Relaxed structures: Cu3SbSe4

In Cu3SbSe4, one Cu atom in 12 (site 2 of 2) was replaced by Ga, Sn or Te. All runs used one cell of 32 atoms, in which the atoms and the lattice relaxed.

Ga substituting for Cu (site 2 of 2) in Cu3SbSe4 (I-42m), 1 in 12, relaxed in r2SCAN:
{"group": "I-4", "cell": {"a": 8.064, "c": 22.724}, "sites": [["Cu", "2a", 0, 0, 0], ["Cu", "2b", 0, 0, 0.5], ["Cu", "2c", 0, 0.5, 0.25], ["Cu", "4e", 0, 0, 0.2446], ["Cu", "4f", 0, 0.5, 0.0013], ["Cu", "8g", 0.2474, 0.2475, 0.1217], ["Ga", "2d", 0, 0.5, 0.75], ["Sb", "8g", 0.2433, 0.7522, 0.1245], ["Se", "8g", 0.0148, 0.7513, 0.4419], ["Se", "8g", 0.0163, 0.7497, 0.9438], ["Se", "8g", 0.0234, 0.2536, 0.1908], ["Se", "8g", 0.0275, 0.2444, 0.6923]]}

Ga substituting for Cu (site 2 of 2) in Cu3SbSe4 (I-42m), 1 in 12, relaxed in PBEsol:
{"group": "I-4", "cell": {"a": 7.999, "c": 22.561}, "sites": [["Cu", "2a", 0, 0, 0], ["Cu", "2b", 0, 0, 0.5], ["Cu", "2c", 0, 0.5, 0.25], ["Cu", "4e", 0, 0, 0.2449], ["Cu", "4f", 0, 0.5, 0.0013], ["Cu", "8g", 0.2476, 0.2476, 0.1215], ["Ga", "2d", 0, 0.5, 0.75], ["Sb", "8g", 0.2428, 0.7523, 0.1245], ["Se", "8g", 0.0176, 0.7513, 0.4427], ["Se", "8g", 0.0193, 0.7495, 0.9445], ["Se", "8g", 0.027, 0.2536, 0.1916], ["Se", "8g", 0.0289, 0.242, 0.692]]}

Sn substituting for Cu (site 2 of 2) in Cu3SbSe4 (I-42m), 1 in 12, relaxed in r2SCAN:
{"group": "I-4", "cell": {"a": 8.111, "c": 22.907}, "sites": [["Cu", "2a", 0, 0, 0], ["Cu", "2b", 0, 0, 0.5], ["Cu", "2c", 0, 0.5, 0.25], ["Cu", "4e", 0, 0, 0.2426], ["Cu", "4f", 0, 0.5, 0.5017], ["Cu", "8g", 0.2411, 0.2511, 0.1173], ["Sb", "8g", 0.2411, 0.7493, 0.1252], ["Se", "8g", 0.0102, 0.7483, 0.444], ["Se", "8g", 0.0122, 0.7524, 0.9435], ["Se", "8g", 0.0278, 0.2555, 0.1896], ["Se", "8g", 0.0435, 0.2305, 0.6905], ["Sn", "2d", 0, 0.5, 0.75]]}

Sn substituting for Cu (site 2 of 2) in Cu3SbSe4 (I-42m), 1 in 12, relaxed in PBEsol:
{"group": "I-4", "cell": {"a": 8.033, "c": 22.725}, "sites": [["Cu", "2a", 0, 0, 0], ["Cu", "2b", 0, 0, 0.5], ["Cu", "2c", 0, 0.5, 0.25], ["Cu", "4e", 0, 0, 0.244], ["Cu", "4f", 0, 0.5, 0.5011], ["Cu", "8g", 0.24, 0.2519, 0.116], ["Sb", "8g", 0.2398, 0.751, 0.1269], ["Se", "8g", 0.009, 0.7489, 0.4444], ["Se", "8g", 0.0133, 0.7517, 0.9442], ["Se", "8g", 0.0354, 0.2548, 0.1912], ["Se", "8g", 0.0454, 0.2272, 0.6889], ["Sn", "2d", 0, 0.5, 0.75]]}

Te substituting for Cu (site 2 of 2) in Cu3SbSe4 (I-42m), 1 in 12, relaxed in r2SCAN:
32
Lattice="5.7415 -5.5336 -0.1306 -5.781 -5.5737 0.0433 0.1948 5.4699 -11.575" pbc="T T T"
Se -1.321 -4.3 -10.269
Se -0.936 1.212 -10.282
Se 1.654 -1.407 -10.166
Se -4.709 -1.437 -9.82
Cu -0.043 -2.734 -9.01
Cu 3.029 -0.002 -8.766
Cu -0.115 2.581 -8.476
Te -3.572 0.198 -8.295
Se -1.813 -1.587 -7.569
Se 4.263 -1.505 -7.282
Se 1.561 1.267 -7.329
Se 0.961 -2.863 -6.873
Sb 0.197 -5.539 -5.955
Sb 0.173 -0.421 -5.865
Cu -2.843 -2.916 -5.797
Cu 3.002 -2.668 -5.57
Se 4.387 -4.22 -4.468
Se 1.587 -7.169 -4.39
Se -1.413 -4.176 -4.305
Se 1.748 -1.427 -3.951
Cu 3.028 -5.674 -3.173
Cu 0.155 -8.591 -3.068
Cu 0.133 -2.905 -2.962
Cu -2.557 -5.579 -2.739
Se -1.022 -7.046 -1.661
Se 1.601 -4.381 -1.734
Se -1.219 -1.402 -1.627
Se -4.237 -4.417 -1.462
Sb -2.923 -8.176 -0.219
Cu 0.22 -5.588 -0.193
Cu 5.693 -5.533 -0.206
Sb -2.762 -2.795 -0.04

Te substituting for Cu (site 2 of 2) in Cu3SbSe4 (I-42m), 1 in 12, relaxed in PBEsol:
32
Lattice="5.6348 -5.5199 -0.1276 -5.6777 -5.5628 -0.0159 0.1328 5.3983 -11.4139" pbc="T T T"
Se -1.307 -4.422 -10.144
Se -0.981 1.157 -10.093
Se 1.526 -1.459 -9.999
Se -4.419 -1.414 -9.818
Cu -0.081 -2.854 -8.871
Cu 2.933 -0.096 -8.641
Cu -0.003 2.613 -8.493
Te 2.066 -5.139 -8.276
Se -1.8 -1.553 -7.519
Se 4.202 -1.58 -7.259
Se 1.566 1.281 -7.269
Se 0.872 -2.886 -6.718
Sb 0.167 -5.565 -5.932
Cu -2.789 -2.904 -5.797
Sb 0.11 -0.381 -5.824
Cu 2.951 -2.653 -5.542
Se 1.538 -7.207 -4.364
Se 4.26 -4.209 -4.395
Se -1.451 -4.183 -4.274
Se 1.698 -1.466 -3.912
Cu 2.939 -5.721 -3.158
Cu 0.088 -8.553 -3.046
Cu 0.09 -2.934 -2.957
Cu -2.573 -5.585 -2.746
Se 1.465 -4.487 -1.777
Se -1.095 -7.044 -1.627
Se -1.176 -1.399 -1.642
Se -4.213 -4.411 -1.517
Cu 0.135 -5.61 -0.17
Sb 2.715 -2.75 -0.234
Sb -2.736 -2.793 -0.062
Cu -0.032 -0.043 -0.076
